CoVP2 (P63/mmc)

The starting structure is that of NiMoP2 (P6_3/mmc), with Ni replaced by Co and Mo replaced by V.

Method
Quantum ESPRESSO relaxed the cell in PBE, with GBRV 1.5 ultrasoft PBE pseudopotentials, cutoffs of 40 Ry for the orbitals and 320 Ry for the density, and Gaussian smearing of 0.1 eV. A copy was also relaxed with the machine-learned potential MACE-MPA-0.

Computing times, on virtual CPUs of a shared server
Method | k-points | One run
PBE (Quantum ESPRESSO) | 12×12×3 | 69 s on 4 CPUs
MACE-MPA-0 | n/a | under 1 s on 1 CPU
One run is the wall time to compute the 8-atom cell from scratch, at fixed geometry with those k-points, plus any analysis of its bands, orbitals and charges, which differs between methods.

The density of states is a broadened average over interpolated bands, and can be 20% or more from the value at the Fermi level itself. The properties listed below are for a state with no moment on Co. The formation energy's elemental references include orthorhombic P.

Structure
The crystal is hexagonal (P63/mmc). Its primitive cell in POSCAR format:
CoVP2
1.0
3.2781 0 0
-1.6391 2.8389 0
0 0 10.9499
P V Co
4 2 2
Direct
0.3333 0.6667 0.3872
0.6667 0.3333 0.8872
0.3333 0.6667 0.1128
0.6667 0.3333 0.6128
0 0 0.75
0 0 0.25
0 0 0
0 0 0.5

Stability
At 0 K, PBE in the program VASP finds no imaginary vibration at the zone centre, though MACE-MPA-0 finds it unstable, with imaginary vibration in a supercell of 32 atoms (down to 113i cm⁻¹).

Properties
Property | PBE | MACE-MPA-0
Formation energy (eV/atom) | −0.661 | −0.628
Volume per atom (Å³) | 12.74 | 12.32
Bulk modulus (GPa) | n/a | 197
Density of states at E_F (states/eV per atom) | 0.59 | n/a
Shear modulus (GPa) | n/a | 94
Highest phonon at Γ (cm⁻¹) | n/a | 365

It has no band gap in PBE, and the states at the Fermi level are mainly V d and Co d.